Computed properties of Sc2TeSe (Cm)

Sc2TeSe was modelled from Sc2TeSe (R3m) by rearranging the Se and Te atoms into a pattern of space group Cm.

r2SCAN: meta-GGA DFT (VASP), gave the structure
PBEsol: plane-wave DFT (VASP), relaxed for itself
SevenNet-l3i5: machine-learned potential, relaxed for itself
mTASK: meta-GGA DFT (VASP), at the r2SCAN geometry

Computing times, on virtual CPUs of a shared Intel Xeon server
Method | k-points | One run
r2SCAN (VASP) | 5×5×5 | not given
r2SCAN (GPAW) | 5×5×5 | 74 min on 8 CPUs
PBEsol (VASP) | 5×5×5 | not given
mTASK (VASP) | 5×5×5 | not given
HSE06 (VASP) | 3×3×3 | not given
SevenNet-l3i5 | n/a | under 1 s on 1 CPU
One run is the wall time to compute the 16-atom cell from scratch, at fixed geometry with those k-points, plus any analysis of its bands, orbitals and charges, which differs between methods.

mTASK is a more strongly nonlocal form of the meta-GGA TASK, made for the gaps of low-dimensional materials. The density of states is a broadened average over interpolated bands, and can be 20% or more from the value at the Fermi level itself.

Monoclinic, Cm (No. 8), with a = 13.537 Å, b = 7.807 Å, c = 8.345 Å, β = 122.6°
Sc 4b (0.2496, 0.255, 0.029), 2a (0.5227, 0, 0.035), 2a (0.0231, 0, 0.040), 4b (0.4298, 0.220, 0.535), 2a (0.6631, 0, 0.529), 2a (0.1858, 0, 0.527)
Se 2a (0.5976, 0, 0.789), 2a (0.4201, 0, 0.263), 4b (0.1775, 0.252, 0.281)
Te 4b (0.3476, 0.254, 0.794), 2a (0.0919, 0, 0.775), 2a (0.9264, 0, 0.282)

At 0 K, SevenNet-l3i5 finds no imaginary vibration at the zone centre. In r2SCAN another ordering, of space group R3m, lies 84 meV/atom lower.

Formation energy (eV/atom): r2SCAN gives −1.494, PBEsol gives −1.375, SevenNet-l3i5 gives −1.333
Volume per atom (Å³): r2SCAN gives 23.21, PBEsol gives 22.24, SevenNet-l3i5 gives 23.29
Bulk modulus (GPa): SevenNet-l3i5 gives 73
Density of states within 0.4 eV of E_F (states/eV per atom): r2SCAN gives 0.64, PBEsol gives 0.65, mTASK gives 0.51

It has no band gap in r2SCAN, and the states at the Fermi level are mainly Sc d.